Crystal record: Cs4HgNi3F12 (Cmmm)

The starting structure is that of K4MgCu3F12 (Cmmm), with Cu replaced by Ni, Mg replaced by Hg, and K replaced by Cs.

Method
VASP relaxed the atoms and the lattice in PBE+U, with PBE PAW potentials (F, Ni_pv, Cs_sv, Hg), a 520 eV cutoff, Gaussian smearing of 0.05 eV, U = 6.2 eV on Ni d and 3×3×5 k-points along the computed cell's own vectors. r2SCAN was run once at that geometry, with no U, from the same starting spins. The spins are collinear and spin–orbit coupling is left out, so no moment has an orbital part. An atom's moment is the part within a sphere round it, so the atoms' moments needn't add up to the cell's. In a test, such moments on V to Ni lay typically 0.2 to 0.4 μB from measured ordered moments. In a test, a search of spin orders like the one below ended with antiparallel spins for three in four known antiferromagnets, and with parallel ones for seven in eight ferromagnets.

Computing times, on virtual CPUs of a shared server
Method | k-points | Work | Runs | Total CPU time
PBE+U (VASP) | 3×3×5 | 1 cell of 20 atoms, relaxed | 6 | 3.7 h
r2SCAN (VASP) | 3×3×5 | 1 cell of 20 atoms, fixed geometry | 1 | 2.2 h
A total includes any relaxation, mostly from another method's geometry, and further runs for band edges, spin states, other properties or references, whose cells and meshes can differ.

The PBE+U formation energy is against the pure elements, each relaxed by the same method but with no U on Ni. It includes the fitted corrections of Wang et al. (2021) that the Materials Project uses: −0.462 eV for each F and −2.541 eV for each Ni. In a test on known compounds, such values lay typically 0.05 eV per atom from measured enthalpies, and over 0.18 in one case of ten. It doesn't show whether the crystal is stable against other compounds.

Structure
The crystal is orthorhombic (Cmmm). Its 20-atom cell in POSCAR format:
Cs4HgNi3F12
1.0
4.3549 -8.6805 0
4.3549 8.6805 0
0 0 4.3634
F Ni Cs Hg
12 3 4 1
Direct
0.2724 0.2724 0
0 0.5 0
0.7276 0.7276 0
0.5 0 0
0.6264 0.3736 0
0.3736 0.6264 0
0.1392 0.8608 0
0.8608 0.1392 0
0.5 0.5 0.5
0.2538 0.7462 0.5
0 0 0.5
0.7462 0.2538 0.5
0.7454 0.2546 0
0.5 0.5 0
0.2546 0.7454 0
0.8755 0.6195 0.5
0.6195 0.8755 0.5
0.3805 0.1245 0.5
0.1245 0.3805 0.5
0 0 0

Spin moments in μB, in the same order of atoms:
PBE+U: 0.01 0.00 0.01 0.00 0.03 0.00 −0.02 0.02 0.04 −0.03 0.00 0.04 1.85 1.85 −1.84 0.00 0.00 0.00 0.00 0.01
r2SCAN: 0.02 0.00 0.02 0.00 0.05 0.00 −0.03 0.03 0.06 −0.05 0.01 0.06 1.77 1.77 −1.76 0.00 0.00 0.00 0.00 0.01

Results
Net spin moment of the 20-atom cell: PBE+U gives 2.00 μB, r2SCAN gives 2.01 μB
Formation energy: PBE+U gives −2.485 eV/atom
Volume: PBE+U gives 16.50 Å³ per atom

In PBE+U the state given has antiparallel spins that don't cancel, and a gap at the computed k-points. Its spins started with sizes of 3 μB on Ni. The crystal was first relaxed from a start with parallel spins, and two other patterns of signs were then tried at that geometry. The lower lay 10 meV per atom of Ni below the first state, so it was relaxed in its turn and is the one given. The first had parallel spins, with a net moment of 6.00 μB for this cell. An order that wasn't tried may lie lower. The relaxation kept the symmetry of the atoms and their starting spins. Any distortions of under 0.02 Å were then averaged out.